Relaxed structures: TiRh4Zn2Ge

Biaxial strain was applied to TiRh4Zn2Ge in the (001) plane. Positive strain is tensile. Indices refer to the conventional cell of the ordered crystal (P4/mmm). The atoms and the rest of the lattice relaxed, so that the only stress is the imposed one.

TiRh4Zn2Ge (P4/mmm), relaxed in PBEsol:
{"group": "P4/mmm", "cell": {"a": 4.19, "c": 6.116}, "sites": [["Ge", "1d", 0.5, 0.5, 0.5], ["Rh", "4i", 0, 0.5, 0.2572], ["Ti", "1a", 0, 0, 0], ["Zn", "1b", 0, 0, 0.5], ["Zn", "1c", 0.5, 0.5, 0]]}

TiRh4Zn2Ge (P4/mmm), relaxed in HSE06:
{"group": "P4/mmm", "cell": {"a": 4.201, "c": 6.134}, "sites": [["Ge", "1d", 0.5, 0.5, 0.5], ["Rh", "4i", 0, 0.5, 0.257], ["Ti", "1a", 0, 0, 0], ["Zn", "1b", 0, 0, 0.5], ["Zn", "1c", 0.5, 0.5, 0]]}

TiRh4Zn2Ge (P4/mmm), -2% biaxial strain in the (001) plane, relaxed in r2SCAN:
{"group": "P4/mmm", "cell": {"a": 4.125, "c": 6.337}, "sites": [["Ge", "1d", 0.5, 0.5, 0.5], ["Rh", "4i", 0, 0.5, 0.2575], ["Ti", "1a", 0, 0, 0], ["Zn", "1b", 0, 0, 0.5], ["Zn", "1c", 0.5, 0.5, 0]]}

TiRh4Zn2Ge (P4/mmm), -2% biaxial strain in the (001) plane, relaxed in PBEsol:
{"group": "P4/mmm", "cell": {"a": 4.107, "c": 6.322}, "sites": [["Ge", "1d", 0.5, 0.5, 0.5], ["Rh", "4i", 0, 0.5, 0.2574], ["Ti", "1a", 0, 0, 0], ["Zn", "1b", 0, 0, 0.5], ["Zn", "1c", 0.5, 0.5, 0]]}

TiRh4Zn2Ge (P4/mmm), -2% biaxial strain in the (001) plane, relaxed in HSE06:
{"group": "P4/mmm", "cell": {"a": 4.117, "c": 6.31}, "sites": [["Ge", "1d", 0.5, 0.5, 0.5], ["Rh", "4i", 0, 0.5, 0.2568], ["Ti", "1a", 0, 0, 0], ["Zn", "1b", 0, 0, 0.5], ["Zn", "1c", 0.5, 0.5, 0]]}

TiRh4Zn2Ge (P4/mmm), -1% biaxial strain in the (001) plane, relaxed in r2SCAN (doubtful: the k-mesh, or the interpolation on it, may be too coarse):
{"group": "P4/mmm", "cell": {"a": 4.167, "c": 6.22}, "sites": [["Ge", "1d", 0.5, 0.5, 0.5], ["Rh", "4i", 0, 0.5, 0.2575], ["Ti", "1a", 0, 0, 0], ["Zn", "1b", 0, 0, 0.5], ["Zn", "1c", 0.5, 0.5, 0]]}

TiRh4Zn2Ge (P4/mmm), -1% biaxial strain in the (001) plane, relaxed in PBEsol (doubtful: the k-mesh, or the interpolation on it, may be too coarse):
{"group": "P4/mmm", "cell": {"a": 4.149, "c": 6.204}, "sites": [["Ge", "1d", 0.5, 0.5, 0.5], ["Rh", "4i", 0, 0.5, 0.2575], ["Ti", "1a", 0, 0, 0], ["Zn", "1b", 0, 0, 0.5], ["Zn", "1c", 0.5, 0.5, 0]]}

TiRh4Zn2Ge (P4/mmm), -1% biaxial strain in the (001) plane, relaxed in HSE06:
{"group": "P4/mmm", "cell": {"a": 4.159, "c": 6.201}, "sites": [["Ge", "1d", 0.5, 0.5, 0.5], ["Rh", "4i", 0, 0.5, 0.2571], ["Ti", "1a", 0, 0, 0], ["Zn", "1b", 0, 0, 0.5], ["Zn", "1c", 0.5, 0.5, 0]]}

TiRh4Zn2Ge (P4/mmm), +1% biaxial strain in the (001) plane, relaxed in r2SCAN:
{"group": "P4/mmm", "cell": {"a": 4.252, "c": 6.059}, "sites": [["Ge", "1d", 0.5, 0.5, 0.5], ["Rh", "4i", 0, 0.5, 0.2568], ["Ti", "1a", 0, 0, 0], ["Zn", "1b", 0, 0, 0.5], ["Zn", "1c", 0.5, 0.5, 0]]}

TiRh4Zn2Ge (P4/mmm), +1% biaxial strain in the (001) plane, relaxed in PBEsol:
{"group": "P4/mmm", "cell": {"a": 4.232, "c": 6.034}, "sites": [["Ge", "1d", 0.5, 0.5, 0.5], ["Rh", "4i", 0, 0.5, 0.2567], ["Ti", "1a", 0, 0, 0], ["Zn", "1b", 0, 0, 0.5], ["Zn", "1c", 0.5, 0.5, 0]]}

TiRh4Zn2Ge (P4/mmm), +1% biaxial strain in the (001) plane, relaxed in HSE06:
{"group": "P4/mmm", "cell": {"a": 4.243, "c": 6.068}, "sites": [["Ge", "1d", 0.5, 0.5, 0.5], ["Rh", "4i", 0, 0.5, 0.2567], ["Ti", "1a", 0, 0, 0], ["Zn", "1b", 0, 0, 0.5], ["Zn", "1c", 0.5, 0.5, 0]]}

TiRh4Zn2Ge (P4/mmm), +2% biaxial strain in the (001) plane, relaxed in r2SCAN:
{"group": "P4/mmm", "cell": {"a": 4.294, "c": 5.981}, "sites": [["Ge", "1d", 0.5, 0.5, 0.5], ["Rh", "4i", 0, 0.5, 0.2563], ["Ti", "1a", 0, 0, 0], ["Zn", "1b", 0, 0, 0.5], ["Zn", "1c", 0.5, 0.5, 0]]}

TiRh4Zn2Ge (P4/mmm), +2% biaxial strain in the (001) plane, relaxed in PBEsol:
{"group": "P4/mmm", "cell": {"a": 4.274, "c": 5.954}, "sites": [["Ge", "1d", 0.5, 0.5, 0.5], ["Rh", "4i", 0, 0.5, 0.2562], ["Ti", "1a", 0, 0, 0], ["Zn", "1b", 0, 0, 0.5], ["Zn", "1c", 0.5, 0.5, 0]]}

TiRh4Zn2Ge (P4/mmm), +2% biaxial strain in the (001) plane, relaxed in HSE06:
{"group": "P4/mmm", "cell": {"a": 4.286, "c": 5.981}, "sites": [["Ge", "1d", 0.5, 0.5, 0.5], ["Rh", "4i", 0, 0.5, 0.2562], ["Ti", "1a", 0, 0, 0], ["Zn", "1b", 0, 0, 0.5], ["Zn", "1c", 0.5, 0.5, 0]]}

TiRh4Zn2Ge (P4/mmm), +2% biaxial strain in the (001) plane, other dimensions held, relaxed in r2SCAN:
{"group": "P4/mmm", "cell": {"a": 4.294, "c": 6.138}, "sites": [["Ge", "1d", 0.5, 0.5, 0.5], ["Rh", "4i", 0, 0.5, 0.2571], ["Ti", "1a", 0, 0, 0], ["Zn", "1b", 0, 0, 0.5], ["Zn", "1c", 0.5, 0.5, 0]]}

TiRh4Zn2Ge (P4/mmm), +2% biaxial strain in the (001) plane, other dimensions held, relaxed in PBEsol:
{"group": "P4/mmm", "cell": {"a": 4.274, "c": 6.116}, "sites": [["Ge", "1d", 0.5, 0.5, 0.5], ["Rh", "4i", 0, 0.5, 0.2571], ["Ti", "1a", 0, 0, 0], ["Zn", "1b", 0, 0, 0.5], ["Zn", "1c", 0.5, 0.5, 0]]}

TiRh4Zn2Ge (P4/mmm), +2% biaxial strain in the (001) plane, other dimensions held, relaxed in HSE06:
{"group": "P4/mmm", "cell": {"a": 4.286, "c": 6.133}, "sites": [["Ge", "1d", 0.5, 0.5, 0.5], ["Rh", "4i", 0, 0.5, 0.2569], ["Ti", "1a", 0, 0, 0], ["Zn", "1b", 0, 0, 0.5], ["Zn", "1c", 0.5, 0.5, 0]]}
